Relaxed structures: ScZrP2

Films of ScZrP2 with (110) faces were cut to different thicknesses. Each has the bulk's composition, and bare surfaces. Indices refer to the conventional cell of the ordered crystal (P4/mmm). On the cubic axes of the simpler crystal in which Sc and Zr aren't told apart, (110) is of the type {100}. The in-plane lattice was held at the bulk's, and all atoms relaxed.

The (110) surface of ScZrP2 (P4/mmm), 5.2 Å film, relaxed in r2SCAN (our DFT code):
8
Lattice="5.2829 0 0 0 5.3045 0 0 0 15.6216" pbc="T T F"
P 2.641 2.652 6.348
P 0 0 6.369
Sc 0 2.652 6.618
Zr 2.641 0 6.68
Zr 2.641 2.652 8.942
Sc 0 0 9.004
P 2.641 0 9.273
P 0 2.652 9.252

The (110) surface of ScZrP2 (P4/mmm), 5.2 Å film, relaxed in PBEsol (Quantum ESPRESSO):
8
Lattice="5.2201 0 0 0 5.2413 0 0 0 15.6216" pbc="T T F"
P 2.61 2.621 6.347
P 0 0 6.362
Sc 0 2.621 6.637
Zr 2.61 0 6.689
Zr 2.61 2.621 8.933
Sc 0 0 8.985
P 2.61 0 9.275
P 0 2.621 9.259

The (110) surface of ScZrP2 (P4/mmm), 7.9 Å film, relaxed in r2SCAN (our DFT code):
12
Lattice="5.2829 0 0 0 5.3045 0 0 0 18.2432" pbc="T T F"
P 0 0 6.373
P 2.641 2.652 6.365
Zr 2.641 0 6.644
Sc 0 2.652 6.572
Sc 0 0 9.122
P 2.641 0 9.122
P 0 2.652 9.122
Zr 2.641 2.652 9.122
Zr 2.641 0 11.599
Sc 0 2.652 11.671
P 0 0 11.871
P 2.641 2.652 11.878

The (110) surface of ScZrP2 (P4/mmm), 7.9 Å film, relaxed in PBEsol (Quantum ESPRESSO):
12
Lattice="5.2201 0 0 0 5.2413 0 0 0 18.2432" pbc="T T F"
P 0 0 6.398
P 2.61 2.621 6.388
Sc 0 2.621 6.6
Zr 2.61 0 6.662
Sc 0 0 9.122
P 2.61 0 9.122
P 0 2.621 9.122
Zr 2.61 2.621 9.122
Zr 2.61 0 11.581
Sc 0 2.621 11.643
P 0 0 11.845
P 2.61 2.621 11.855

The (110) surface of ScZrP2 (P4/mmm), 10.5 Å film, relaxed in r2SCAN (our DFT code):
16
Lattice="5.2829 0 0 0 5.3045 0 0 0 20.8648" pbc="T T F"
P 0 0 6.364
P 2.641 2.652 6.364
Zr 2.641 0 6.642
Sc 0 2.652 6.585
Sc 0 0 9.1
P 2.641 0 9.122
P 0 2.652 9.132
Zr 2.641 2.652 9.135
P 0 0 11.733
Zr 2.641 0 11.73
P 2.641 2.652 11.743
Sc 0 2.652 11.765
Zr 2.641 2.652 14.223
Sc 0 0 14.28
P 2.641 0 14.501
P 0 2.652 14.501

The (110) surface of ScZrP2 (P4/mmm), 10.5 Å film, relaxed in PBEsol (Quantum ESPRESSO):
16
Lattice="5.2201 0 0 0 5.2413 0 0 0 20.8648" pbc="T T F"
P 0 0 6.406
P 2.61 2.621 6.404
Sc 0 2.621 6.63
Zr 2.61 0 6.676
Sc 0 0 9.116
P 2.61 0 9.142
Zr 2.61 2.621 9.143
P 0 2.621 9.151
P 0 0 11.714
Zr 2.61 0 11.722
Sc 0 2.621 11.748
P 2.61 2.621 11.723
Sc 0 0 14.235
Zr 2.61 2.621 14.188
P 2.61 0 14.461
P 0 2.621 14.459
